Relaxed structures: Sc2ZnPb

Films of Sc2ZnPb with (110) faces were cut to different thicknesses. Each has the bulk's composition, and bare surfaces. Indices refer to the conventional cell of the ordered crystal (P4/mmm). The in-plane lattice was held at the bulk's, and all atoms relaxed.

The (110) surface of Sc2ZnPb (P4/mmm), 4.9 Å film, relaxed in PBEsol (Quantum ESPRESSO):
8
Lattice="6.8271 0 0 0 4.9024 0 0 0 15.4547" pbc="T T F"
Pb 3.414 0 6.031
Sc 1.788 2.451 6.602
Sc 5.039 2.451 6.602
Zn 0 0 6.752
Zn 0 2.451 8.703
Sc 1.788 0 8.853
Sc 5.039 0 8.853
Pb 3.414 2.451 9.424

The (110) surface of Sc2ZnPb (P4/mmm), 7.4 Å film, relaxed in PBEsol (Quantum ESPRESSO):
12
Lattice="6.8271 0 0 0 4.9024 0 0 0 17.9094" pbc="T T F"
Pb 3.414 0 6.055
Zn 0 0 6.643
Sc 1.678 2.451 6.555
Sc 5.149 2.451 6.555
Sc 1.642 0 8.955
Sc 5.185 0 8.955
Zn 0 2.451 8.955
Pb 3.414 2.451 8.955
Zn 0 0 11.266
Sc 1.678 2.451 11.355
Sc 5.149 2.451 11.355
Pb 3.414 0 11.855

The (110) surface of Sc2ZnPb (P4/mmm), 9.8 Å film, relaxed in PBEsol (Quantum ESPRESSO):
16
Lattice="6.8271 0 0 0 4.9024 0 0 0 20.364" pbc="T T F"
Pb 3.414 0 6.084
Sc 1.664 2.451 6.541
Sc 5.163 2.451 6.541
Zn 0 0 6.622
Sc 1.586 0 8.942
Sc 5.241 0 8.942
Pb 3.414 2.451 8.929
Zn 0 2.451 8.969
Zn 0 0 11.395
Pb 3.414 0 11.435
Sc 1.586 2.451 11.422
Sc 5.241 2.451 11.422
Zn 0 2.451 13.743
Sc 1.664 0 13.823
Sc 5.163 0 13.823
Pb 3.414 2.451 14.281
